Magnetic moments of KMnCrF6 (Imma)

The starting structure is that of CsCoCrF6 (Imma), with Cs replaced by K, and Co replaced by Mn.

Method
VASP relaxed the atoms and the lattice in PBE+U, with PBE PAW potentials (F, K_sv, Cr_pv, Mn_pv), a 520 eV cutoff, Gaussian smearing of 0.05 eV, U = 3.7 eV on Cr d, U = 3.9 eV on Mn d and 4×4×4 k-points along the computed cell's own vectors. r2SCAN was run once at that geometry, with no U, from the same starting spins. Its potential for Cr has the 3p shell in the core. The spins are collinear and spin–orbit coupling is left out, so no moment has an orbital part. An atom's moment is the part within a sphere round it, so the atoms' moments needn't add up to the cell's. In a test, such moments on V to Ni lay typically 0.2 to 0.4 μB from measured ordered moments. In a test, a search of spin orders like the one below ended with antiparallel spins for three in four known antiferromagnets, and with parallel ones for seven in eight ferromagnets.

Computing times, on virtual CPUs of a shared Intel Xeon server
Method | k-points | Work | Runs | Total CPU time
PBE+U (VASP) | 4×4×4 | 1 cell of 18 atoms, relaxed | 4 | 2.1 h
r2SCAN (VASP) | 4×4×4 | 1 cell of 18 atoms, fixed geometry | 1 | 78 min
A total includes any relaxation, mostly from another method's geometry, and further runs for band edges, spin states, other properties or references, whose cells and meshes can differ.

A machine-learned potential finds that the relaxed structure, once disturbed, distorts and gains about 13 meV per atom or more. The PBE+U formation energy is against the pure elements, each relaxed by the same method but with no U on Cr or Mn. It includes the fitted corrections of Wang et al. (2021) that the Materials Project uses: −0.462 eV for each F, −1.999 eV for each Cr and −1.668 eV for each Mn. In a test on known compounds, such values lay typically 0.05 eV per atom from measured enthalpies, and over 0.18 in one case of ten. It doesn't show whether the crystal is stable against other compounds.

Structure
The crystal is orthorhombic (Imma). Its 18-atom cell in extended XYZ format, in Å:
18
Lattice="-3.7183 3.7597 5.3609 3.7183 -3.7597 5.3609 3.7183 3.7597 -5.3609" pbc="T T T"
F 0 1.88 5.912
F 0 1.88 1.714
F -1.396 3.472 4.049
F 1.396 0.288 4.049
F 1.396 3.472 4.049
F 2.322 4.047 -1.312
F 3.718 1.88 -0.551
F 3.718 1.88 3.647
F 5.115 0.288 1.312
F 2.322 3.472 1.312
F 2.322 0.288 1.312
F 1.396 -0.288 6.673
K 0 5.64 1.024
K 3.718 -1.88 4.337
Cr 0 0 5.361
Cr 3.718 0 0
Mn 1.859 1.88 2.68
Mn -1.859 1.88 2.68

Spin moments in μB, in the same order of atoms:
PBE+U: 0.00 0.04 0.02 0.02 0.02 0.02 0.00 0.04 0.02 0.02 0.02 0.02 0.00 0.00 2.94 2.94 4.67 4.67
r2SCAN: 0.01 0.06 0.03 0.03 0.03 0.03 0.01 0.06 0.03 0.03 0.03 0.03 0.00 0.00 2.92 2.92 4.60 4.60

Results
Property | Method and value
Net spin moment of the 18-atom cell | PBE+U gives 16.00 μB, r2SCAN gives 16.00 μB
Formation energy | PBE+U gives −3.053 eV/atom
Volume | PBE+U gives 16.65 Å³ per atom

In PBE+U the state given has parallel spins, and a gap at the computed k-points. Its spins started with sizes of 4 μB on Cr and 5 μB on Mn. The crystal was first relaxed from a start with parallel spins, and two other patterns of signs were then tried at that geometry. The first state is the one given. The nearest other had antiparallel spins that cancel, and lay within 1 meV per atom of Cr or Mn of it, above or below. So small a difference leaves the true order open. The relaxation kept the symmetry of the atoms and their starting spins. Any distortions of under 0.02 Å were then averaged out.